Relaxed structures: BaSiO3

The amount of Ni in BaSiO3 was varied, by putting it in place of one Si atom (site 1 of 2) in cells of 60 and 30 atoms. In each cell the atoms and the lattice relaxed.

BaSiO3 (R-3m), relaxed in r2SCAN+rVV10+SOC:
{"group": "R-3m", "cell": {"a": 5.53, "c": 19.914}, "sites": [["Ba", "3a", 0, 0, 0], ["Ba", "6c", 0, 0, 0.2133], ["O", "9e", 0, 0.5, 0], ["O", "18h", 0.0497, 0.5248, 0.225], ["Si", "3b", 0, 0, 0.5], ["Si", "6c", 0, 0, 0.3803]]}

BaSiO3 (R-3m), relaxed in r2SCANh:
{"group": "R-3m", "cell": {"a": 5.538, "c": 19.91}, "sites": [["Ba", "3a", 0, 0, 0], ["Ba", "6c", 0, 0, 0.2135], ["O", "9e", 0, 0.5, 0], ["O", "18h", 0.0511, 0.5256, 0.225], ["Si", "3b", 0, 0, 0.5], ["Si", "6c", 0, 0, 0.3805]]}

Ni substituting for Si (site 1 of 2) in BaSiO3 (R-3m), 8.33% Ni, relaxed in HSE06:
{"group": "R-3m", "cell": {"a": 11.063, "c": 20.022}, "sites": [["Ba", "3b", 0, 0, 0.5], ["Ba", "6c", 0, 0, 0.2867], ["Ba", "9d", 0, 0.5, 0.5], ["Ba", "18h", 0.0007, 0.5003, 0.7142], ["Ni", "3a", 0, 0, 0], ["O", "18g", 0, 0.2504, 0.5], ["O", "18h", 0.0714, 0.1428, 0.938], ["O", "18h", 0.0836, 0.1671, 0.1681], ["O", "18h", 0.0961, 0.1922, 0.3918], ["O", "36i", 0.0252, 0.2628, 0.2754], ["Si", "6c", 0, 0, 0.1204], ["Si", "9e", 0, 0.5, 0], ["Si", "18h", 0.0004, 0.5002, 0.881]]}

Ni substituting for Si (site 1 of 2) in BaSiO3 (R-3m), 8.33% Ni, relaxed in PBEsol:
{"group": "R-3m", "cell": {"a": 11.018, "c": 20.047}, "sites": [["Ba", "3b", 0, 0, 0.5], ["Ba", "6c", 0, 0, 0.287], ["Ba", "9d", 0, 0.5, 0.5], ["Ba", "18h", 0.0011, 0.5006, 0.7138], ["Ni", "3a", 0, 0, 0], ["O", "18g", 0, 0.2504, 0.5], ["O", "18h", 0.0723, 0.1447, 0.9376], ["O", "18h", 0.0836, 0.1672, 0.1682], ["O", "18h", 0.0952, 0.1903, 0.3919], ["O", "36i", 0.0234, 0.2619, 0.2754], ["Si", "6c", 0, 0, 0.1207], ["Si", "9e", 0, 0.5, 0], ["Si", "18h", 0.0002, 0.5001, 0.8806]]}

Ni substituting for Si (site 1 of 2) in BaSiO3 (R-3m), 8.33% Ni, relaxed in r2SCAN:
{"group": "R-3m", "cell": {"a": 11.093, "c": 20.069}, "sites": [["Ba", "3b", 0, 0, 0.5], ["Ba", "6c", 0, 0, 0.2871], ["Ba", "9d", 0, 0.5, 0.5], ["Ba", "18h", 0.0009, 0.5005, 0.7139], ["Ni", "3a", 0, 0, 0], ["O", "18g", 0, 0.2504, 0.5], ["O", "18h", 0.0716, 0.1432, 0.9376], ["O", "18h", 0.0836, 0.1672, 0.1682], ["O", "18h", 0.096, 0.1921, 0.3918], ["O", "36i", 0.0251, 0.2627, 0.2755], ["Si", "6c", 0, 0, 0.1206], ["Si", "9e", 0, 0.5, 0], ["Si", "18h", 0.0004, 0.5002, 0.8809]]}

Ni substituting for Si (site 1 of 2) in BaSiO3 (R-3m), 8.33% Ni, relaxed in r2SCAN+rVV10+SOC:
{"group": "R-3m", "cell": {"a": 11.048, "c": 20.014}, "sites": [["Ba", "3b", 0, 0, 0.5], ["Ba", "6c", 0, 0, 0.2872], ["Ba", "9d", 0, 0.5, 0.5], ["Ba", "18h", 0.001, 0.5005, 0.7136], ["Ni", "3a", 0, 0, 0], ["O", "18g", 0, 0.2504, 0.5], ["O", "18h", 0.0719, 0.1438, 0.9376], ["O", "18h", 0.0836, 0.1672, 0.1682], ["O", "18h", 0.0957, 0.1915, 0.3918], ["O", "36i", 0.0245, 0.2625, 0.2754], ["Si", "6c", 0, 0, 0.1208], ["Si", "9e", 0, 0.5, 0], ["Si", "18h", 0.0003, 0.5001, 0.8807]]}

Ni substituting for Si (site 1 of 2) in BaSiO3 (R-3m), 8.33% Ni, relaxed in r2SCANh:
{"group": "R-3m", "cell": {"a": 11.066, "c": 20.004}, "sites": [["Ba", "3b", 0, 0, 0.5], ["Ba", "6c", 0, 0, 0.2871], ["Ba", "9d", 0, 0.5, 0.5], ["Ba", "18h", 0.0008, 0.5004, 0.7138], ["Ni", "3a", 0, 0, 0], ["O", "18g", 0, 0.2504, 0.5], ["O", "18h", 0.0715, 0.1429, 0.9378], ["O", "18h", 0.0836, 0.1672, 0.1681], ["O", "18h", 0.0961, 0.1923, 0.3918], ["O", "36i", 0.0253, 0.2628, 0.2754], ["Si", "6c", 0, 0, 0.1206], ["Si", "9e", 0, 0.5, 0], ["Si", "18h", 0.0004, 0.5002, 0.8808]]}

Ni substituting for Si (site 1 of 2) in BaSiO3 (R-3m), 16.7% Ni, relaxed in HSE06:
{"group": "R-3m", "cell": {"a": 5.527, "c": 40.238}, "sites": [["Ba", "6c", 0, 0, 0.1426], ["Ba", "6c", 0, 0, 0.2518], ["Ba", "6c", 0, 0, 0.3569], ["Ni", "3b", 0, 0, 0.5], ["O", "18h", 0.0012, 0.5006, 0.7493], ["O", "18h", 0.0472, 0.5236, 0.1357], ["O", "18h", 0.0505, 0.5253, 0.6378], ["Si", "3a", 0, 0, 0], ["Si", "6c", 0, 0, 0.0593], ["Si", "6c", 0, 0, 0.4399]]}

Ni substituting for Si (site 1 of 2) in BaSiO3 (R-3m), 16.7% Ni, relaxed in PBEsol:
{"group": "R-3m", "cell": {"a": 5.503, "c": 40.307}, "sites": [["Ba", "6c", 0, 0, 0.1429], ["Ba", "6c", 0, 0, 0.252], ["Ba", "6c", 0, 0, 0.3568], ["Ni", "3b", 0, 0, 0.5], ["O", "18h", 0.0012, 0.5006, 0.7492], ["O", "18h", 0.0434, 0.5217, 0.1355], ["O", "18h", 0.0468, 0.5234, 0.6378], ["Si", "3a", 0, 0, 0], ["Si", "6c", 0, 0, 0.0595], ["Si", "6c", 0, 0, 0.4398]]}

Ni substituting for Si (site 1 of 2) in BaSiO3 (R-3m), 16.7% Ni, relaxed in r2SCAN:
{"group": "R-3m", "cell": {"a": 5.541, "c": 40.35}, "sites": [["Ba", "6c", 0, 0, 0.1433], ["Ba", "6c", 0, 0, 0.248], ["Ba", "6c", 0, 0, 0.3571], ["Ni", "3a", 0, 0, 0], ["O", "18h", 0.0014, 0.5007, 0.2492], ["O", "18h", 0.0463, 0.5232, 0.6354], ["O", "18h", 0.0503, 0.5252, 0.1378], ["Si", "3b", 0, 0, 0.5], ["Si", "6c", 0, 0, 0.0602], ["Si", "6c", 0, 0, 0.4406]]}

Ni substituting for Si (site 1 of 2) in BaSiO3 (R-3m), 16.7% Ni, relaxed in r2SCAN+rVV10+SOC:
{"group": "R-3m", "cell": {"a": 5.518, "c": 40.233}, "sites": [["Ba", "6c", 0, 0, 0.143], ["Ba", "6c", 0, 0, 0.2519], ["Ba", "6c", 0, 0, 0.3566], ["Ni", "3b", 0, 0, 0.5], ["O", "18h", 0.0013, 0.5006, 0.7492], ["O", "18h", 0.0451, 0.5225, 0.1354], ["O", "18h", 0.0491, 0.5246, 0.6378], ["Si", "3a", 0, 0, 0], ["Si", "6c", 0, 0, 0.0595], ["Si", "6c", 0, 0, 0.4397]]}

Ni substituting for Si (site 1 of 2) in BaSiO3 (R-3m), 16.7% Ni, relaxed in r2SCANh:
{"group": "R-3m", "cell": {"a": 5.527, "c": 40.206}, "sites": [["Ba", "6c", 0, 0, 0.1433], ["Ba", "6c", 0, 0, 0.2482], ["Ba", "6c", 0, 0, 0.3571], ["Ni", "3a", 0, 0, 0], ["O", "18h", 0.0013, 0.5006, 0.2493], ["O", "18h", 0.047, 0.5235, 0.6356], ["O", "18h", 0.0507, 0.5253, 0.1378], ["Si", "3b", 0, 0, 0.5], ["Si", "6c", 0, 0, 0.0602], ["Si", "6c", 0, 0, 0.4406]]}
